Relaxed structures: TiMnFeCo

Films of TiMnFeCo with (110) faces were cut to different thicknesses. Each has the bulk's composition, and bare surfaces. The in-plane lattice was held at the bulk's, and all atoms relaxed.

TiMnFeCo (F-43m), spin-polarized, relaxed in PBEsol (VASP):
{"group": "F-43m", "cell": {"a": 5.721}, "sites": [["Co", "4d", 0.25, 0.25, 0.75], ["Fe", "4c", 0.25, 0.25, 0.25], ["Mn", "4b", 0, 0, 0.5], ["Ti", "4a", 0, 0, 0]]}

The (110) surface of TiMnFeCo (F-43m), 4.0 Å film, spin-polarized, relaxed in r2SCAN (VASP) (doubtful):
8
Lattice="5.8546 0 0 0 4.1398 0 0 0 15.0226" pbc="T T F"
Mn 0.077 2.07 6.311
Ti 2.846 2.07 6.406
Fe 4.41 0 6.51
Co 1.448 0 6.792
Co 4.375 2.07 8.231
Fe 1.483 2.07 8.512
Ti 5.773 0 8.617
Mn 3.005 0 8.712

The (110) surface of TiMnFeCo (F-43m), 4.0 Å film, spin-polarized, relaxed in PBEsol (VASP) (doubtful):
8
Lattice="5.7206 0 0 0 4.0451 0 0 0 15.0226" pbc="T T F"
Ti 2.823 2.023 6.368
Mn 5.709 2.023 6.516
Co 1.316 0 6.699
Fe 4.454 0 6.768
Fe 1.594 2.023 8.255
Co 4.176 2.023 8.324
Mn 2.848 0 8.507
Ti 5.683 0 8.654

The (110) surface of TiMnFeCo (F-43m), 6.1 Å film, spin-polarized, relaxed in r2SCAN (VASP) (doubtful):
12
Lattice="5.8546 0 0 0 4.1398 0 0 0 17.0451" pbc="T T F"
Fe 4.416 0 6.34
Mn 0.018 2.07 6.418
Ti 2.878 2.07 6.501
Co 1.435 0 6.553
Mn 2.961 0 8.523
Ti 5.848 0 8.523
Fe 1.512 2.07 8.523
Co 4.387 2.07 8.523
Co 1.435 0 10.492
Ti 2.878 2.07 10.544
Mn 0.018 2.07 10.628
Fe 4.416 0 10.705

The (110) surface of TiMnFeCo (F-43m), 6.1 Å film, spin-polarized, relaxed in PBEsol (VASP) (doubtful):
12
Lattice="5.7206 0 0 0 4.0451 0 0 0 17.0451" pbc="T T F"
Ti 2.811 2.023 6.421
Mn 5.671 2.023 6.471
Co 1.426 0 6.663
Fe 4.29 0 6.724
Ti 0.044 0 8.523
Mn 2.913 0 8.523
Fe 1.579 2.023 8.523
Co 4.252 2.023 8.523
Fe 4.29 0 10.321
Co 1.426 0 10.382
Ti 2.811 2.023 10.624
Mn 5.671 2.023 10.574

The (110) surface of TiMnFeCo (F-43m), 8.1 Å film, spin-polarized, relaxed in r2SCAN (VASP) (doubtful):
16
Lattice="5.8546 0 0 0 4.1398 0 0 0 19.0677" pbc="T T F"
Fe 4.421 0 6.308
Mn 0.014 2.07 6.414
Co 1.426 0 6.526
Ti 2.862 2.07 6.485
Ti 0.006 0 8.513
Mn 2.95 0 8.482
Fe 1.491 2.07 8.492
Co 4.393 2.07 8.491
Co 1.466 0 10.576
Fe 4.418 0 10.576
Mn 0.023 2.07 10.585
Ti 2.934 2.07 10.555
Co 4.354 2.07 12.542
Ti 5.79 0 12.583
Mn 2.941 0 12.653
Fe 1.493 2.07 12.76

The (110) surface of TiMnFeCo (F-43m), 8.1 Å film, spin-polarized, relaxed in PBEsol (VASP) (doubtful):
16
Lattice="5.7206 0 0 0 4.0451 0 0 0 19.0677" pbc="T T F"
Ti 2.785 2.023 6.384
Mn 5.674 2.023 6.46
Co 1.404 0 6.669
Fe 4.33 0 6.724
Mn 2.883 0 8.498
Fe 1.497 2.023 8.469
Co 4.277 2.023 8.493
Ti 0.032 0 8.582
Ti 2.892 2.023 10.486
Co 1.417 0 10.575
Fe 4.357 0 10.599
Mn 0.023 2.023 10.569
Fe 1.47 2.023 12.344
Co 4.265 2.023 12.399
Mn 2.814 0 12.608
Ti 5.645 0 12.684
